Relaxed structures: ScPdIn5

One point defect at a time was put into ScPdIn5: Sc vacancy; O interstitial. The perfect cell has 28 atoms. Its lattice was held, and the atoms relaxed.

ScPdIn5 (P4/mmm), relaxed in PBEsol:
{"group": "P4/mmm", "cell": {"a": 4.606, "c": 7.198}, "sites": [["In", "1c", 0.5, 0.5, 0], ["In", "4i", 0, 0.5, 0.2892], ["Pd", "1b", 0, 0, 0.5], ["Sc", "1a", 0, 0, 0]]}

A neutral Sc vacancy in ScPdIn5 (P4/mmm), 28-atom cell, relaxed in r2SCAN:
{"group": "I4/mmm", "cell": {"a": 9.283, "c": 14.509}, "sites": [["In", "8h", 0.2481, 0.2481, 0], ["In", "16n", 0, 0.2466, 0.1421], ["In", "16n", 0, 0.2496, 0.3541], ["Pd", "4d", 0, 0.5, 0.25], ["Pd", "4e", 0, 0, 0.249], ["Sc", "2b", 0, 0, 0.5], ["Sc", "4c", 0, 0.5, 0]]}

A neutral Sc vacancy in ScPdIn5 (P4/mmm), 28-atom cell, relaxed in PBEsol:
{"group": "I4/mmm", "cell": {"a": 9.213, "c": 14.395}, "sites": [["In", "8h", 0.2488, 0.2488, 0], ["In", "16n", 0, 0.2467, 0.1418], ["In", "16n", 0, 0.2496, 0.3544], ["Pd", "4d", 0, 0.5, 0.25], ["Pd", "4e", 0, 0, 0.2492], ["Sc", "2b", 0, 0, 0.5], ["Sc", "4c", 0, 0.5, 0]]}

A neutral O interstitial in ScPdIn5 (P4/mmm), 28-atom cell, relaxed in r2SCAN:
29
Lattice="0 9.2832 0 -9.2832 0 0 4.6416 4.6416 7.2543" pbc="T T T"
O -1.121 8.162 0.952
In -2.261 4.715 2.016
In -4.568 7.023 2.016
In 0.044 2.336 2.091
In -4.634 2.384 2.084
In -6.9 4.649 2.084
In -6.947 9.327 2.091
In 0.259 7.018 2.191
In -2.266 9.542 2.191
Pd -4.591 4.692 3.583
Pd 0.03 4.687 3.556
Pd -4.596 9.313 3.556
Pd 0.089 9.372 3.752
In -2.278 4.671 5.056
In 2.337 4.672 5.117
In -4.613 7.005 5.056
In 0.02 6.999 5.147
In 2.415 9.239 5.124
In -2.284 9.303 5.147
In -4.612 11.62 5.117
In -0.044 11.698 5.124
In 2.227 11.51 7.048
Sc -4.542 4.742 7.143
Sc -0.067 4.746 7.204
In -2.298 6.985 7.205
In 2.344 6.979 7.236
Sc -4.538 9.216 7.204
Sc -0.001 9.282 7.249
In -2.304 11.628 7.236

A neutral O interstitial in ScPdIn5 (P4/mmm), 28-atom cell, relaxed in PBEsol:
29
Lattice="0 9.2127 0 -9.2127 0 0 4.6063 4.6063 7.1977" pbc="T T T"
O -1.115 8.097 0.924
In -2.248 4.671 2.001
In -4.542 6.965 2.001
In 0.049 2.324 2.068
In -4.596 2.366 2.066
In -6.846 4.617 2.066
In -6.889 9.261 2.068
In 0.264 6.962 2.169
In -2.251 9.477 2.169
Pd 0.029 4.651 3.529
Pd -4.561 9.242 3.529
Pd -4.559 4.654 3.565
Pd 0.085 9.297 3.711
In -2.259 4.637 5.025
In -4.576 6.954 5.025
In 2.319 4.63 5.087
In 0.022 6.945 5.11
In -2.268 9.235 5.11
In 2.393 9.164 5.085
In -4.582 11.532 5.087
In -0.049 11.606 5.085
In 2.192 11.404 6.995
Sc -4.494 4.719 7.093
Sc -0.061 4.71 7.148
Sc -4.503 9.152 7.148
In -2.273 6.94 7.151
In 2.33 6.928 7.175
Sc -0.003 9.21 7.191
In -2.284 11.543 7.175
